Al7P3SbAs3 (P1)

Al7P3SbAs3 was modelled from Al7P3As4 (C2; itself made from AlAs by substitution) by replacing 25% of the As by Sb in an ordered pattern.

Structure relaxed by PBE in the program Quantum ESPRESSO. Also run on that structure: the hybrid HSE06@PBE (GPAW). Relaxed separately: the machine-learned potential PET-OMat-S.

Computing times, on virtual CPUs of a shared server
Method | k-points | One run
PBE (Quantum ESPRESSO) | 5×5×3 | 2.6 min on 6 CPUs
HSE06@PBE (GPAW) | 3×3×2 | not given
PET-OMat-S | n/a | under 1 s on 1 CPU
One run is the wall time to compute the 14-atom cell from scratch, at fixed geometry with those k-points, plus any analysis of its bands, orbitals and charges, which differs between methods.

The formation energy's elemental references include orthorhombic P.

The crystal is triclinic (P1). Its primitive cell in POSCAR format:
Al7P3SbAs3
1.0
-2.8518 6.3649 0.004
2.8518 6.3649 0.0042
-0.0003 -1.2836 -8.9226
Al P Sb As
7 3 1 3
Direct
0.9985 0.5688 0.3651
0.7379 0.2574 0.4887
0.4226 0.0221 0.6284
0.1069 0.7375 0.791
0.8751 0.4094 0.9432
0.5776 0.1435 0.0693
0.2818 0.8611 0.2144
0.8208 0.8926 0.569
0.9642 0.0339 0.007
0.1083 0.178 0.4215
0.5341 0.608 0.7136
0.25 0.323 0.8556
0.6807 0.752 0.1478
0.3916 0.4628 0.2855

Band gap (eV): PBE gives 1.38, HSE06@PBE gives 2.00
Formation energy (eV/atom): PBE gives −0.489, PET-OMat-S gives −0.479
Volume per atom (Å³): PBE gives 23.13, PET-OMat-S gives 23.14
Bulk modulus (GPa): PET-OMat-S gives 70
Harmonic-mean hole mass (m_e): PBE gives 0.33

In PBE the gap is indirect; the valence edge is mainly As p, P p and Sb p.

At 0 K, PET-OMat-S finds no imaginary vibration in a supercell of 56 atoms. Its PBE energy of mixing from Al7P3As4 and Al7P3Sb4 in the C2 structure is +7 meV/atom.